Monoclinic Hg2ZnS2Se from first principles

Hg2ZnS2Se was built from Cd2ZnS2Se (Cm; itself made from CdS by substitution) by replacing Cd by Hg.

Method
Structure relaxed by LDA in the program VASP. Relaxed separately: the machine-learned potential PET-MAD-S 1.6.

Computing times, on virtual CPUs of a shared server
Method | k-points | One run
LDA (VASP) | 7×5×7 | 3.5 min on 1 CPU
PET-MAD-S 1.6 | n/a | under 1 s on 1 CPU
One run is the wall time to compute the 6-atom cell from scratch, at fixed geometry with those k-points, plus any analysis of its bands, orbitals and charges, which differs between methods.

The formation energy's elemental references include the S8 molecule.

Structure
The crystal is monoclinic (Cm). Its primitive cell in fractional coordinates:
a, b, c = 4.015, 5.778, 7.023 Å; α, β, γ = 114.01°, 106.61°, 90°
S 0.5017 0.2184 0.0034
S 0.1562 0.9249 0.3123
Zn 0.006 0.0147 0.0121
Se 0.8429 0.6146 0.6859
Hg 0.3361 0.3174 0.6721
Hg 0.6571 0.66 0.3142

Zn has 3 S at 2.29 to 2.34 and 1 Se at 2.42 Å.

Properties
Method | Formation energy (eV/atom) | Volume per atom (Å³) | Bulk modulus (GPa)
LDA | −0.410 | 23.56 | n/a
PET-MAD-S 1.6 | −0.468 | 24.78 | 57

It has no band gap in LDA.

Stability
At 0 K, PET-MAD-S 1.6 finds no imaginary vibration in a supercell of 24 atoms.